Relaxed structures: CaY2ZrAs4

In CaY2ZrAs4, one Ca atom in 4 was replaced by Na, Ba or La. All runs used one cell of 32 atoms, in which the atoms and the lattice relaxed.

CaY2ZrAs4 (P2/m), relaxed in r2SCAN+D3(BJ)-ATM:
{"group": "P2/m", "cell": {"a": 6.968, "b": 4.04, "c": 7.042, "beta": 109.09}, "sites": [["As", "2m", 0.2396, 0, 0.7377], ["As", "2n", 0.2462, 0.5, 0.2607], ["Ca", "1a", 0, 0, 0], ["Y", "1e", 0.5, 0.5, 0], ["Y", "1g", 0.5, 0, 0.5], ["Zr", "1f", 0, 0.5, 0.5]]}

CaY2ZrAs4 (P2/m), relaxed in HSE06:
{"group": "P2/m", "cell": {"a": 6.98, "b": 4.048, "c": 7.063, "beta": 109.03}, "sites": [["As", "2m", 0.2392, 0, 0.7368], ["As", "2n", 0.2462, 0.5, 0.2617], ["Ca", "1a", 0, 0, 0], ["Y", "1e", 0.5, 0.5, 0], ["Y", "1g", 0.5, 0, 0.5], ["Zr", "1f", 0, 0.5, 0.5]]}

Na substituting for Ca in CaY2ZrAs4 (P2/m), 1 in 4, relaxed in r2SCAN:
{"group": "C2/m", "cell": {"a": 13.962, "b": 16.206, "c": 8.163, "beta": 124.89}, "sites": [["As", "4i", 0.2486, 0, 0.7377], ["As", "4i", 0.2494, 0.5, 0.736], ["As", "8j", 0.0067, 0.3749, 0.2601], ["As", "8j", 0.0087, 0.125, 0.2632], ["As", "8j", 0.2491, 0.2502, 0.7377], ["Ca", "2b", 0, 0.5, 0], ["Ca", "4g", 0, 0.2493, 0], ["Na", "2a", 0, 0, 0], ["Y", "2c", 0, 0, 0.5], ["Y", "2d", 0, 0.5, 0.5], ["Y", "4h", 0, 0.2501, 0.5], ["Y", "8j", 0.2482, 0.1245, 0], ["Zr", "8j", 0.2482, 0.1245, 0.497]]}

Na substituting for Ca in CaY2ZrAs4 (P2/m), 1 in 4, relaxed in PBEsol:
{"group": "C2/m", "cell": {"a": 13.783, "b": 15.982, "c": 8.064, "beta": 124.8}, "sites": [["As", "4i", 0.249, 0, 0.7385], ["As", "4i", 0.2496, 0.5, 0.7364], ["As", "8j", 0.0065, 0.3749, 0.2594], ["As", "8j", 0.0084, 0.1248, 0.262], ["As", "8j", 0.2493, 0.2501, 0.7383], ["Ca", "2b", 0, 0.5, 0], ["Ca", "4g", 0, 0.2492, 0], ["Na", "2a", 0, 0, 0], ["Y", "2c", 0, 0, 0.5], ["Y", "2d", 0, 0.5, 0.5], ["Y", "4h", 0, 0.2499, 0.5], ["Y", "8j", 0.2484, 0.1245, 0], ["Zr", "8j", 0.249, 0.1246, 0.4983]]}

Na substituting for Ca in CaY2ZrAs4 (P2/m), 1 in 4, relaxed in HSE06:
{"group": "C2/m", "cell": {"a": 13.925, "b": 16.169, "c": 8.153, "beta": 124.87}, "sites": [["As", "4i", 0.2486, 0, 0.7372], ["As", "4i", 0.2496, 0.5, 0.7357], ["As", "8j", 0.0071, 0.3749, 0.2606], ["As", "8j", 0.0091, 0.1248, 0.2635], ["As", "8j", 0.249, 0.2502, 0.7372], ["Ca", "2b", 0, 0.5, 0], ["Ca", "4g", 0, 0.2493, 0], ["Na", "2a", 0, 0, 0], ["Y", "2c", 0, 0, 0.5], ["Y", "2d", 0, 0.5, 0.5], ["Y", "4h", 0, 0.25, 0.5], ["Y", "8j", 0.2482, 0.1244, 0.0001], ["Zr", "8j", 0.2481, 0.1245, 0.497]]}

Ba substituting for Ca in CaY2ZrAs4 (P2/m), 1 in 4, relaxed in r2SCAN:
{"group": "C2/m", "cell": {"a": 14.083, "b": 16.335, "c": 8.237, "beta": 124.89}, "sites": [["As", "4i", 0.2405, 0.5, 0.7266], ["As", "4i", 0.2486, 0, 0.738], ["As", "8j", 0.0072, 0.376, 0.259], ["As", "8j", 0.0091, 0.13, 0.2734], ["As", "8j", 0.249, 0.251, 0.7376], ["Ba", "2a", 0, 0, 0], ["Ca", "2b", 0, 0.5, 0], ["Ca", "4g", 0, 0.2506, 0], ["Y", "2c", 0, 0, 0.5], ["Y", "2d", 0, 0.5, 0.5], ["Y", "4h", 0, 0.2548, 0.5], ["Y", "8j", 0.2484, 0.3742, 0.0004], ["Zr", "8j", 0.2492, 0.3742, 0.4965]]}

Ba substituting for Ca in CaY2ZrAs4 (P2/m), 1 in 4, relaxed in PBEsol:
{"group": "C2/m", "cell": {"a": 13.897, "b": 16.112, "c": 8.13, "beta": 124.83}, "sites": [["As", "4i", 0.2412, 0.5, 0.7275], ["As", "4i", 0.249, 0, 0.7385], ["As", "8j", 0.0069, 0.3762, 0.2581], ["As", "8j", 0.0086, 0.13, 0.2723], ["As", "8j", 0.2492, 0.2509, 0.7381], ["Ba", "2a", 0, 0, 0], ["Ca", "2b", 0, 0.5, 0], ["Ca", "4g", 0, 0.2507, 0], ["Y", "2c", 0, 0, 0.5], ["Y", "2d", 0, 0.5, 0.5], ["Y", "4h", 0, 0.2553, 0.5], ["Y", "8j", 0.2487, 0.3743, 0.0007], ["Zr", "8j", 0.2492, 0.3742, 0.4965]]}

Ba substituting for Ca in CaY2ZrAs4 (P2/m), 1 in 4, relaxed in HSE06:
{"group": "C2/m", "cell": {"a": 14.044, "b": 16.295, "c": 8.224, "beta": 124.86}, "sites": [["As", "4i", 0.2408, 0.5, 0.7263], ["As", "4i", 0.2486, 0, 0.7374], ["As", "8j", 0.0075, 0.376, 0.2595], ["As", "8j", 0.0095, 0.1298, 0.2737], ["As", "8j", 0.2489, 0.2509, 0.737], ["Ba", "2a", 0, 0, 0], ["Ca", "2b", 0, 0.5, 0], ["Ca", "4g", 0, 0.2505, 0], ["Y", "2c", 0, 0, 0.5], ["Y", "2d", 0, 0.5, 0.5], ["Y", "4h", 0, 0.2548, 0.5], ["Y", "8j", 0.2484, 0.3742, 0.0003], ["Zr", "8j", 0.2494, 0.3742, 0.4968]]}

La substituting for Ca in CaY2ZrAs4 (P2/m), 1 in 4, relaxed in r2SCAN:
{"group": "C2/m", "cell": {"a": 14.055, "b": 16.269, "c": 8.192, "beta": 125.05}, "sites": [["As", "4i", 0.2453, 0.5, 0.7341], ["As", "4i", 0.2491, 0, 0.7374], ["As", "8j", 0.0069, 0.1267, 0.2639], ["As", "8j", 0.0075, 0.3754, 0.2608], ["As", "8j", 0.2487, 0.2502, 0.7372], ["Ca", "2b", 0, 0.5, 0], ["Ca", "4g", 0, 0.2509, 0], ["La", "2a", 0, 0, 0], ["Y", "2c", 0, 0, 0.5], ["Y", "2d", 0, 0.5, 0.5], ["Y", "4h", 0, 0.252, 0.5], ["Y", "8j", 0.2481, 0.3744, 0.0002], ["Zr", "8j", 0.2477, 0.3742, 0.4955]]}

La substituting for Ca in CaY2ZrAs4 (P2/m), 1 in 4, relaxed in PBEsol:
{"group": "C2/m", "cell": {"a": 13.871, "b": 16.048, "c": 8.089, "beta": 124.99}, "sites": [["As", "4i", 0.2454, 0.5, 0.7344], ["As", "4i", 0.2493, 0, 0.7379], ["As", "8j", 0.0068, 0.127, 0.2636], ["As", "8j", 0.0071, 0.3756, 0.2596], ["As", "8j", 0.249, 0.2502, 0.7378], ["Ca", "2b", 0, 0.5, 0], ["Ca", "4g", 0, 0.251, 0], ["La", "2a", 0, 0, 0], ["Y", "2c", 0, 0, 0.5], ["Y", "2d", 0, 0.5, 0.5], ["Y", "4h", 0, 0.2525, 0.5], ["Y", "8j", 0.2484, 0.3744, 0.0002], ["Zr", "8j", 0.2484, 0.3743, 0.4967]]}

La substituting for Ca in CaY2ZrAs4 (P2/m), 1 in 4, relaxed in r2SCAN+D3(BJ)-ATM:
{"group": "C2/m", "cell": {"a": 13.998, "b": 16.201, "c": 8.158, "beta": 125.06}, "sites": [["As", "4i", 0.2453, 0.5, 0.7342], ["As", "4i", 0.2492, 0, 0.7378], ["As", "8j", 0.0068, 0.1268, 0.2637], ["As", "8j", 0.0074, 0.3754, 0.2603], ["As", "8j", 0.2488, 0.2502, 0.7375], ["Ca", "2b", 0, 0.5, 0], ["Ca", "4g", 0, 0.2509, 0], ["La", "2a", 0, 0, 0], ["Y", "2c", 0, 0, 0.5], ["Y", "2d", 0, 0.5, 0.5], ["Y", "4h", 0, 0.2522, 0.5], ["Y", "8j", 0.2482, 0.3744, 0.0002], ["Zr", "8j", 0.2477, 0.3742, 0.4956]]}

La substituting for Ca in CaY2ZrAs4 (P2/m), 1 in 4, relaxed in HSE06:
{"group": "C2/m", "cell": {"a": 14.019, "b": 16.226, "c": 8.175, "beta": 125.04}, "sites": [["As", "4i", 0.2453, 0.5, 0.7338], ["As", "4i", 0.249, 0, 0.7368], ["As", "8j", 0.0072, 0.1267, 0.2643], ["As", "8j", 0.0078, 0.3754, 0.2613], ["As", "8j", 0.2486, 0.2502, 0.7366], ["Ca", "2b", 0, 0.5, 0], ["Ca", "4g", 0, 0.2509, 0], ["La", "2a", 0, 0, 0], ["Y", "2c", 0, 0, 0.5], ["Y", "2d", 0, 0.5, 0.5], ["Y", "4h", 0, 0.2521, 0.5], ["Y", "8j", 0.2482, 0.3744, 0.0003], ["Zr", "8j", 0.2478, 0.3743, 0.4959]]}
